Relaxed structures: Sr2WO5

Biaxial strain was applied to Sr2WO5 in the (001) plane. Positive strain is tensile. Indices refer to the conventional cell of the ordered crystal (Pnma). The atoms and the rest of the lattice relaxed, so that the only stress is the imposed one.

Sr2WO5 (Pnma), unstable to distortion according to a learned potential, relaxed in PBE (VASP):
{"group": "Pnma", "cell": {"a": 7.33, "b": 5.6, "c": 11.052}, "sites": [["O", "4a", 0, 0, 0], ["O", "4c", 0.0444, 0.75, 0.2054], ["O", "4c", 0.2283, 0.25, 0.394], ["O", "8d", 0.1608, 0.0026, 0.6085], ["Sr", "4c", 0.0183, 0.25, 0.2183], ["Sr", "4c", 0.1798, 0.75, 0.416], ["W", "4c", 0.186, 0.75, 0.0634]]}

Sr2WO5 (Pnma), +1% biaxial strain in the (001) plane, relaxed in PBE (VASP):
{"group": "Pnma", "cell": {"a": 7.403, "b": 5.656, "c": 10.965}, "sites": [["O", "4a", 0, 0, 0], ["O", "4c", 0.0456, 0.75, 0.2066], ["O", "4c", 0.2301, 0.25, 0.3933], ["O", "8d", 0.1633, 0.0037, 0.6087], ["Sr", "4c", 0.0177, 0.25, 0.2191], ["Sr", "4c", 0.187, 0.75, 0.4163], ["W", "4c", 0.1862, 0.75, 0.0639]]}

Sr2WO5 (Pnma), +2% biaxial strain in the (001) plane, relaxed in PBE (VASP):
{"group": "Pnma", "cell": {"a": 7.477, "b": 5.712, "c": 10.863}, "sites": [["O", "4a", 0, 0, 0], ["O", "4c", 0.0463, 0.75, 0.2082], ["O", "4c", 0.2325, 0.25, 0.3926], ["O", "8d", 0.1665, 0.0041, 0.6095], ["Sr", "4c", 0.0174, 0.25, 0.2204], ["Sr", "4c", 0.2002, 0.75, 0.4158], ["W", "4c", 0.1869, 0.75, 0.0646]]}

Sr2WO5 (Pnma), +3% biaxial strain in the (001) plane, relaxed in PBE (VASP):
{"group": "Pnma", "cell": {"a": 7.55, "b": 5.768, "c": 10.758}, "sites": [["O", "4a", 0, 0, 0], ["O", "4c", 0.0469, 0.75, 0.2098], ["O", "4c", 0.2351, 0.25, 0.392], ["O", "8d", 0.1699, 0.0043, 0.6104], ["Sr", "4c", 0.0169, 0.25, 0.2222], ["Sr", "4c", 0.2142, 0.75, 0.4151], ["W", "4c", 0.1876, 0.75, 0.0655]]}

Sr2WO5 (Pnma), +3% biaxial strain in the (001) plane, other dimensions held, relaxed in PBE (VASP):
{"group": "Pnma", "cell": {"a": 7.55, "b": 5.768, "c": 11.052}, "sites": [["O", "4a", 0, 0, 0], ["O", "4c", 0.0505, 0.75, 0.2061], ["O", "4c", 0.2358, 0.25, 0.3919], ["O", "8d", 0.1675, 0.0065, 0.6059], ["Sr", "4c", 0.0187, 0.25, 0.22], ["Sr", "4c", 0.1995, 0.75, 0.4163], ["W", "4c", 0.186, 0.75, 0.0627]]}
